Tetragonal MgCu2WN4 from first principles

MgCu2WN4 was modelled from MgZn2WN4 (I-42m) by replacing Zn by Cu.

Method
We optimised the atoms and lattice with plane-wave r2SCAN in VASP, keeping the symmetry. For comparison we relaxed it with PBEsol (VASP) and the machine-learned potential PET-MAD-S 1.6.

Computing times, on virtual CPUs of a shared Intel Xeon server
Method | k-points | One run
r2SCAN (VASP) | 10×10×10 | not given
r2SCAN (GPAW) | 10×10×10 | 12 min on 8 CPUs
PBEsol (VASP) | 10×10×10 | not given
MS-B86bl (VASP) | 10×10×10 | not given
HSE06 (VASP) | 6×6×6 | not given
PET-MAD-S 1.6 | n/a | under 1 s on 1 CPU
One run is the wall time to compute the 8-atom cell from scratch, at fixed geometry with those k-points, plus any analysis of its bands, orbitals and charges, which differs between methods.

The density of states is a broadened average over interpolated bands, and can be 20% or more from the value at the Fermi level itself.

Structure
Tetragonal, I-42m (No. 121), with a = 4.635 Å, c = 8.925 Å
N 8i (0.267, 0.267, 0.123)
Mg 2a (0, 0, 0)
Cu 4d (0, 1/2, 1/4)
W 2b (0, 0, 1/2)

Properties
Formation energy (eV/atom): r2SCAN gives −0.211, PBEsol gives −0.153, PET-MAD-S 1.6 gives −0.207
Volume per atom (Å³): r2SCAN gives 11.99, PBEsol gives 11.83, PET-MAD-S 1.6 gives 11.80
Bulk modulus (GPa): PET-MAD-S 1.6 gives 145
Density of states at E_F (states/eV per atom): r2SCAN gives 0.65, PBEsol gives 0.68

It has no band gap in r2SCAN, and the states at the Fermi level are mainly Cu d and N p.

Stability
At 0 K, PET-MAD-S 1.6 finds no imaginary vibration in a supercell of 64 atoms.